Relaxed structures: MgZnO2

Biaxial strain was applied to MgZnO2 in the (010) plane. Positive strain is tensile. Indices refer to the conventional cell of the ordered crystal (Cm). On the hexagonal axes of the simpler crystal in which Mg and Zn aren't told apart, (010) is of the type {11-20}. The atoms and the rest of the lattice relaxed, so that the only stress is the imposed one.

MgZnO2 (Cm), -1% biaxial strain in the (010) plane, relaxed in PBEsol (Quantum ESPRESSO):
{"group": "Cm", "cell": {"a": 16.69, "b": 3.302, "c": 5.108, "beta": 90.01}, "sites": [["Mg", "2a", 0.1095, 0, 0.996], ["Mg", "2a", 0.2233, 0, 0.5008], ["Mg", "2a", 0.2777, 0.5, 0.9981], ["O", "2a", 0.057, 0.5, 0.8836], ["O", "2a", 0.1108, 0, 0.3834], ["O", "2a", 0.2228, 0, 0.8878], ["O", "2a", 0.2762, 0.5, 0.3852], ["O", "2a", 0.3898, 0.5, 0.8826], ["O", "2a", 0.4433, 0, 0.3809], ["Zn", "2a", 0.0558, 0.5, 0.4966], ["Zn", "2a", 0.3892, 0.5, 0.4948], ["Zn", "2a", 0.4445, 0, 0.992]]}

MgZnO2 (Cm), +1% biaxial strain in the (010) plane, relaxed in PBEsol (Quantum ESPRESSO):
{"group": "Cm", "cell": {"a": 17.028, "b": 3.233, "c": 5.211, "beta": 90.01}, "sites": [["Mg", "2a", 0.2216, 0, 0.9989], ["Mg", "2a", 0.2774, 0.5, 0.496], ["Mg", "2a", 0.3897, 0.5, 0.0013], ["O", "2a", 0.0552, 0.5, 0.6223], ["O", "2a", 0.1117, 0, 0.1205], ["O", "2a", 0.2224, 0, 0.6172], ["O", "2a", 0.2784, 0.5, 0.1145], ["O", "2a", 0.3878, 0.5, 0.6191], ["O", "2a", 0.4445, 0, 0.1194], ["Zn", "2a", 0.0546, 0.5, 0.0056], ["Zn", "2a", 0.1116, 0, 0.5026], ["Zn", "2a", 0.4451, 0, 0.5006]]}

MgZnO2 (Cm), +2% biaxial strain in the (010) plane, relaxed in PBEsol (Quantum ESPRESSO):
{"group": "Cm", "cell": {"a": 17.196, "b": 3.202, "c": 5.263, "beta": 90.01}, "sites": [["Mg", "2a", 0.2213, 0, 0.9977], ["Mg", "2a", 0.2777, 0.5, 0.4948], ["Mg", "2a", 0.3894, 0.5, 0.0002], ["O", "2a", 0.0545, 0.5, 0.6236], ["O", "2a", 0.1123, 0, 0.1218], ["O", "2a", 0.2218, 0, 0.6182], ["O", "2a", 0.279, 0.5, 0.1155], ["O", "2a", 0.3872, 0.5, 0.6202], ["O", "2a", 0.4451, 0, 0.1207], ["Zn", "2a", 0.0542, 0.5, 0.0046], ["Zn", "2a", 0.1119, 0, 0.5014], ["Zn", "2a", 0.4455, 0, 0.4994]]}

MgZnO2 (Cm), +2% biaxial strain in the (010) plane, other dimensions held, relaxed in PBEsol (Quantum ESPRESSO):
{"group": "Cm", "cell": {"a": 17.196, "b": 3.266, "c": 5.263, "beta": 90.01}, "sites": [["Mg", "2a", 0.1101, 0, 0.9986], ["Mg", "2a", 0.2226, 0, 0.504], ["Mg", "2a", 0.2785, 0.5, 0.0011], ["O", "2a", 0.0553, 0.5, 0.8803], ["O", "2a", 0.112, 0, 0.3812], ["O", "2a", 0.2216, 0, 0.8856], ["O", "2a", 0.2778, 0.5, 0.383], ["O", "2a", 0.3885, 0.5, 0.8792], ["O", "2a", 0.4448, 0, 0.3775], ["Zn", "2a", 0.0548, 0.5, 0.4995], ["Zn", "2a", 0.3886, 0.5, 0.4974], ["Zn", "2a", 0.4454, 0, 0.9943]]}
